Relaxed structures: SnGe

Biaxial strain was applied to SnGe in the (100) plane. Positive strain is tensile. Indices refer to the conventional cell of the ordered crystal (Imm2). On the cubic axes of the simpler crystal in which Ge and Sn aren't told apart, (100) is of the type {110}. The atoms and the rest of the lattice relaxed, so that the only stress is the imposed one.

SnGe (Imm2), relaxed in PBEsol (VASP):
{"group": "Imm2", "cell": {"a": 4.318, "b": 4.324, "c": 30.647}, "sites": [["Ge", "2a", 0, 0, 0.5986], ["Ge", "2a", 0, 0, 0.7987], ["Ge", "2b", 0, 0.5, 0.0554], ["Ge", "2b", 0, 0.5, 0.4554], ["Ge", "2b", 0, 0.5, 0.6419], ["Sn", "2a", 0, 0, 0.0055], ["Sn", "2a", 0, 0, 0.1917], ["Sn", "2a", 0, 0, 0.4058], ["Sn", "2b", 0, 0.5, 0.2488], ["Sn", "2b", 0, 0.5, 0.8484]]}

SnGe (Imm2), -1.2% biaxial strain in the (100) plane, relaxed in PBEsol (VASP):
{"group": "Imm2", "cell": {"a": 4.272, "b": 4.361, "c": 30.279}, "sites": [["Ge", "2a", 0, 0, 0.0442], ["Ge", "2a", 0, 0, 0.4442], ["Ge", "2a", 0, 0, 0.8579], ["Ge", "2b", 0, 0.5, 0.2017], ["Ge", "2b", 0, 0.5, 0.4018], ["Sn", "2a", 0, 0, 0.2507], ["Sn", "2a", 0, 0, 0.6511], ["Sn", "2b", 0, 0.5, 0.5946], ["Sn", "2b", 0, 0.5, 0.809], ["Sn", "2b", 0, 0.5, 0.9949]]}

SnGe (Imm2), +1.2% biaxial strain in the (100) plane, relaxed in PBEsol (VASP):
{"group": "Imm2", "cell": {"a": 4.275, "b": 4.376, "c": 31.015}, "sites": [["Ge", "2a", 0, 0, 0.5991], ["Ge", "2a", 0, 0, 0.799], ["Ge", "2b", 0, 0.5, 0.0551], ["Ge", "2b", 0, 0.5, 0.455], ["Ge", "2b", 0, 0.5, 0.6416], ["Sn", "2a", 0, 0, 0.0059], ["Sn", "2a", 0, 0, 0.1921], ["Sn", "2a", 0, 0, 0.4063], ["Sn", "2b", 0, 0.5, 0.2482], ["Sn", "2b", 0, 0.5, 0.8478]]}

SnGe (Imm2), +2.4% biaxial strain in the (100) plane, relaxed in PBEsol (VASP):
{"group": "Imm2", "cell": {"a": 4.234, "b": 4.428, "c": 31.382}, "sites": [["Ge", "2a", 0, 0, 0.0549], ["Ge", "2a", 0, 0, 0.4548], ["Ge", "2a", 0, 0, 0.6413], ["Ge", "2b", 0, 0.5, 0.5994], ["Ge", "2b", 0, 0.5, 0.7991], ["Sn", "2a", 0, 0, 0.2477], ["Sn", "2a", 0, 0, 0.8471], ["Sn", "2b", 0, 0.5, 0.0064], ["Sn", "2b", 0, 0.5, 0.1924], ["Sn", "2b", 0, 0.5, 0.4069]]}

SnGe (Imm2), +2.4% biaxial strain in the (100) plane, other dimensions held, relaxed in PBEsol (VASP):
{"group": "Imm2", "cell": {"a": 4.318, "b": 4.428, "c": 31.382}, "sites": [["Ge", "2a", 0, 0, 0.055], ["Ge", "2a", 0, 0, 0.4549], ["Ge", "2a", 0, 0, 0.6418], ["Ge", "2b", 0, 0.5, 0.5991], ["Ge", "2b", 0, 0.5, 0.799], ["Sn", "2a", 0, 0, 0.2482], ["Sn", "2a", 0, 0, 0.8477], ["Sn", "2b", 0, 0.5, 0.0059], ["Sn", "2b", 0, 0.5, 0.1922], ["Sn", "2b", 0, 0.5, 0.4063]]}
